Relaxed structures: AuAg2SiSe4

Films of AuAg2SiSe4 with (100) faces were cut to different thicknesses. Each has the bulk's composition, and bare surfaces. Indices refer to the conventional cell of the ordered crystal (I-42m). The in-plane lattice was held at the bulk's, and all atoms relaxed.

The (100) surface of AuAg2SiSe4 (I-42m), 5.8 Å film, relaxed in r2SCAN:
16
Lattice="5.8347 0 0 0 11.6831 0 0 0 18.545" pbc="T T F"
Se 4.303 1.102 6.244
Se 1.531 10.581 6.244
Si 2.917 0 7.609
Ag 5.633 2.377 7.928
Ag 0.201 9.306 7.928
Au 2.917 5.842 8.963
Se 1.911 1.448 9.182
Se 3.924 10.235 9.182
Se 4.828 4.393 9.363
Se 1.007 7.29 9.363
Au 0 0 9.582
Ag 2.716 3.464 10.617
Ag 3.119 8.219 10.617
Si 0 5.842 10.936
Se 1.386 4.74 12.301
Se 4.449 6.943 12.301

The (100) surface of AuAg2SiSe4 (I-42m), 5.8 Å film, relaxed in PBEsol:
16
Lattice="5.7774 0 0 0 11.5542 0 0 0 18.545" pbc="T T F"
Se 4.347 1.012 6.267
Se 1.431 10.542 6.267
Si 2.889 0 7.652
Ag 5.588 2.326 7.953
Ag 0.19 9.228 7.953
Au 2.889 5.777 8.946
Se 1.897 1.458 9.224
Se 3.881 10.096 9.224
Se 4.785 4.319 9.321
Se 0.992 7.235 9.321
Au 0 0 9.599
Ag 2.699 3.451 10.592
Ag 3.078 8.103 10.592
Si 0 5.777 10.893
Se 1.458 4.765 12.278
Se 4.319 6.789 12.278

The (100) surface of AuAg2SiSe4 (I-42m), 8.7 Å film, relaxed in r2SCAN:
24
Lattice="5.8347 0 0 0 11.6831 0 0 0 21.4314" pbc="T T F"
Se 3.634 1.705 6.366
Se 2.2 9.978 6.366
Si 2.917 0 7.589
Ag 5.538 2.018 7.904
Ag 0.297 9.665 7.904
Au 2.917 5.842 8.972
Se 1.678 1.191 9.173
Se 4.157 10.492 9.173
Se 4.782 4.36 9.27
Se 1.052 7.323 9.27
Au 0 0 10.716
Ag 2.917 3.154 10.716
Si 0 5.842 10.716
Ag 2.917 8.529 10.716
Se 1.052 4.36 12.161
Se 4.782 7.323 12.161
Se 4.157 1.191 12.258
Se 1.678 10.492 12.258
Au 2.917 5.842 12.459
Ag 0.297 2.018 13.527
Ag 5.538 9.665 13.527
Si 2.917 0 13.842
Se 2.2 1.705 15.065
Se 3.634 9.978 15.065

The (100) surface of AuAg2SiSe4 (I-42m), 8.7 Å film, relaxed in PBEsol:
24
Lattice="5.7774 0 0 0 11.5542 0 0 0 21.4314" pbc="T T F"
Se 3.617 1.715 6.414
Se 2.16 9.839 6.414
Si 2.889 0 7.626
Ag 5.43 1.876 8.034
Ag 0.347 9.678 8.034
Au 2.889 5.777 9.039
Se 1.694 1.228 9.233
Se 4.084 10.326 9.233
Se 4.746 4.282 9.252
Se 1.031 7.272 9.252
Au 0 0 10.716
Ag 2.889 3.19 10.716
Si 0 5.777 10.716
Ag 2.889 8.365 10.716
Se 4.084 1.228 12.198
Se 1.031 4.282 12.179
Se 4.746 7.272 12.179
Se 1.694 10.326 12.198
Au 2.889 5.777 12.393
Ag 0.347 1.876 13.397
Ag 5.43 9.678 13.397
Si 2.889 0 13.806
Se 2.16 1.715 15.017
Se 3.617 9.839 15.017

The (100) surface of AuAg2SiSe4 (I-42m), 11.5 Å film, relaxed in r2SCAN:
32
Lattice="5.8347 0 0 0 11.6831 0 0 0 24.3178" pbc="T T F"
Se 3.534 1.754 6.313
Se 2.3 9.929 6.313
Si 2.917 0 7.524
Ag 5.518 2.026 7.755
Ag 0.317 9.657 7.755
Au 2.917 5.842 9.003
Se 1.587 1.134 9.088
Se 4.248 10.549 9.088
Se 4.789 4.336 9.267
Se 1.045 7.347 9.267
Ag 2.852 3.02 10.553
Ag 2.982 8.663 10.553
Si 0 5.842 10.668
Au 0 0 10.763
Se 1.277 4.538 12.06
Se 4.558 7.145 12.06
Se 4.194 1.303 12.258
Se 1.641 10.38 12.258
Si 2.917 0 13.65
Au 2.917 5.842 13.555
Ag 5.77 2.822 13.765
Ag 0.065 8.862 13.765
Se 1.872 1.506 15.051
Se 3.963 10.177 15.051
Se 4.504 4.708 15.23
Se 1.33 6.975 15.23
Au 0 0 15.315
Ag 2.6 3.816 16.563
Ag 3.234 7.867 16.563
Si 0 5.842 16.794
Se 0.617 4.087 18.005
Se 5.218 7.596 18.005

The (100) surface of AuAg2SiSe4 (I-42m), 11.5 Å film, relaxed in PBEsol:
32
Lattice="5.7774 0 0 0 11.5542 0 0 0 24.3178" pbc="T T F"
Se 3.543 1.741 6.344
Se 2.235 9.813 6.344
Si 2.889 0 7.567
Ag 5.41 1.9 7.894
Ag 0.367 9.654 7.894
Au 2.889 5.777 9.099
Se 1.607 1.174 9.158
Se 4.171 10.38 9.158
Se 4.751 4.259 9.272
Se 1.026 7.295 9.272
Ag 2.834 3.053 10.582
Ag 2.944 8.502 10.582
Si 0 5.777 10.688
Au 0 0 10.78
Se 1.258 4.449 12.101
Se 4.52 7.105 12.101
Se 4.146 1.328 12.216
Se 1.631 10.226 12.216
Au 2.889 5.777 13.538
Si 2.889 0 13.63
Ag 5.723 2.725 13.736
Ag 0.055 8.83 13.736
Se 1.862 1.518 15.046
Se 3.915 10.036 15.046
Au 0 0 15.219
Se 4.495 4.603 15.16
Se 1.282 6.951 15.16
Ag 2.521 3.877 16.423
Ag 3.256 7.677 16.423
Si 0 5.777 16.751
Se 0.654 4.036 17.974
Se 5.123 7.518 17.974

The (100) surface of AuAg2SiSe4 (I-42m), 14.4 Å film, relaxed in r2SCAN:
40
Lattice="5.8347 0 0 0 11.6831 0 0 0 27.2043" pbc="T T F"
Se 3.545 1.742 6.315
Se 2.29 9.941 6.315
Si 2.917 0 7.54
Ag 5.512 2.036 7.774
Ag 0.323 9.647 7.774
Au 2.917 5.842 8.968
Se 1.581 1.134 9.102
Se 4.253 10.549 9.102
Se 4.804 4.353 9.238
Se 1.03 7.33 9.238
Ag 2.883 3.009 10.479
Ag 2.951 8.674 10.479
Si 0 5.842 10.676
Au 0 0 10.794
Se 1.351 4.544 12.006
Se 4.483 7.139 12.006
Se 4.176 1.349 12.26
Se 1.658 10.334 12.26
Si 2.917 0 13.602
Ag 0 2.916 13.602
Au 2.917 5.842 13.602
Ag 0 8.767 13.602
Se 1.658 1.349 14.944
Se 4.176 10.334 14.944
Se 4.483 4.544 15.198
Se 1.351 7.139 15.198
Au 0 0 16.41
Si 0 5.842 16.528
Ag 2.951 3.009 16.725
Ag 2.883 8.674 16.725
Se 1.03 4.353 17.966
Se 4.804 7.33 17.966
Se 4.253 1.134 18.102
Se 1.581 10.549 18.102
Au 2.917 5.842 18.236
Ag 0.323 2.036 19.43
Ag 5.512 9.647 19.43
Si 2.917 0 19.665
Se 2.29 1.742 20.889
Se 3.545 9.941 20.889

The (100) surface of AuAg2SiSe4 (I-42m), 14.4 Å film, relaxed in PBEsol:
40
Lattice="5.7774 0 0 0 11.5542 0 0 0 27.2043" pbc="T T F"
Se 3.55 1.728 6.385
Se 2.228 9.826 6.385
Si 2.889 0 7.621
Ag 5.405 1.905 7.95
Ag 0.373 9.649 7.95
Au 2.889 5.777 9.073
Se 1.6 1.171 9.212
Se 4.773 4.284 9.247
Se 1.005 7.27 9.247
Se 4.177 10.383 9.212
Ag 2.888 3.038 10.528
Ag 2.89 8.516 10.528
Si 0 5.777 10.709
Au 0 0 10.846
Se 1.346 4.459 12.054
Se 4.432 7.095 12.054
Se 4.139 1.372 12.254
Se 1.638 10.182 12.254
Si 2.889 0 13.602
Ag 0 2.86 13.602
Au 2.889 5.777 13.602
Ag 0 8.695 13.602
Se 1.638 1.372 14.95
Se 4.139 10.182 14.95
Se 4.432 4.459 15.151
Se 1.346 7.095 15.151
Au 0 0 16.359
Si 0 5.777 16.495
Ag 2.89 3.038 16.677
Ag 2.888 8.516 16.677
Se 4.177 1.171 17.992
Se 1.005 4.284 17.957
Se 4.773 7.27 17.957
Se 1.6 10.383 17.992
Au 2.889 5.777 18.131
Ag 0.373 1.905 19.254
Ag 5.405 9.649 19.254
Si 2.889 0 19.583
Se 2.228 1.728 20.82
Se 3.55 9.826 20.82
